Relaxed structures: CrMnB8

In CrMnB8, every Mn atom was replaced by Fe, Ni or Mo. Each began in the structure of CrMnB8, and the atoms and the lattice relaxed within its symmetry.

CrMnB8 (C2/m), spin-polarized, unstable to distortion according to a learned potential, relaxed in LDA (CP2K):
{"group": "C2/m", "cell": {"a": 7.082, "b": 2.851, "c": 7.072, "beta": 98.43}, "sites": [["B", "4i", 0.0711, 0.5, 0.2283], ["B", "4i", 0.0714, 0, 0.731], ["B", "4i", 0.2293, 0.5, 0.0702], ["B", "4i", 0.2301, 0, 0.5719], ["Cr", "2d", 0, 0.5, 0.5], ["Mn", "2a", 0, 0, 0]]}

CrFeB8 (C2/m), unstable to distortion according to a learned potential, relaxed in PBEsol (Quantum ESPRESSO):
{"group": "C2/m", "cell": {"a": 7.067, "b": 2.933, "c": 7.052, "beta": 98.75}, "sites": [["B", "4i", 0.0676, 0.5, 0.2251], ["B", "4i", 0.0691, 0, 0.7308], ["B", "4i", 0.2266, 0.5, 0.0669], ["B", "4i", 0.2294, 0, 0.5708], ["Cr", "2d", 0, 0.5, 0.5], ["Fe", "2a", 0, 0, 0]]}

CrFeB8 (C2/m), unstable to distortion according to a learned potential, relaxed in LDA (CP2K):
{"group": "C2/m", "cell": {"a": 7.015, "b": 2.909, "c": 6.998, "beta": 98.65}, "sites": [["B", "4i", 0.0678, 0.5, 0.2251], ["B", "4i", 0.0692, 0, 0.7307], ["B", "4i", 0.2267, 0.5, 0.067], ["B", "4i", 0.2294, 0, 0.571], ["Cr", "2d", 0, 0.5, 0.5], ["Fe", "2a", 0, 0, 0]]}

CrNiB8 (C2/m), spin-polarized, unstable to distortion according to a learned potential, relaxed in LDA (CP2K):
{"group": "C2/m", "cell": {"a": 7.166, "b": 2.934, "c": 6.991, "beta": 97.16}, "sites": [["B", "4i", 0.0601, 0, 0.7238], ["B", "4i", 0.0715, 0.5, 0.2295], ["B", "4i", 0.2274, 0, 0.5714], ["B", "4i", 0.231, 0.5, 0.0656], ["Cr", "2d", 0, 0.5, 0.5], ["Ni", "2a", 0, 0, 0]]}

CrMoB8 (C2/m), relaxed in LDA (CP2K):
{"group": "C2/m", "cell": {"a": 7.371, "b": 2.873, "c": 7.349, "beta": 98.41}, "sites": [["B", "4i", 0.0739, 0, 0.7223], ["B", "4i", 0.0751, 0.5, 0.2408], ["B", "4i", 0.2308, 0, 0.5702], ["B", "4i", 0.2327, 0.5, 0.0851], ["Cr", "2d", 0, 0.5, 0.5], ["Mo", "2a", 0, 0, 0]]}

CrMoB8 (C2/m), held on the lattice of CrMnB8, relaxed in PBEsol (Quantum ESPRESSO):
{"group": "C2/m", "cell": {"a": 7.137, "b": 2.876, "c": 7.128, "beta": 98.54}, "sites": [["B", "4i", 0.0724, 0, 0.7215], ["B", "4i", 0.0735, 0.5, 0.2403], ["B", "4i", 0.2302, 0, 0.5687], ["B", "4i", 0.2324, 0.5, 0.0857], ["Cr", "2d", 0, 0.5, 0.5], ["Mo", "2a", 0, 0, 0]]}

CrMoB8 (C2/m), held on the lattice of CrMnB8, relaxed in LDA (CP2K):
{"group": "C2/m", "cell": {"a": 7.082, "b": 2.851, "c": 7.072, "beta": 98.44}, "sites": [["B", "4i", 0.0724, 0, 0.721], ["B", "4i", 0.0739, 0.5, 0.2409], ["B", "4i", 0.2302, 0, 0.5688], ["B", "4i", 0.2326, 0.5, 0.0868], ["Cr", "2d", 0, 0.5, 0.5], ["Mo", "2a", 0, 0, 0]]}
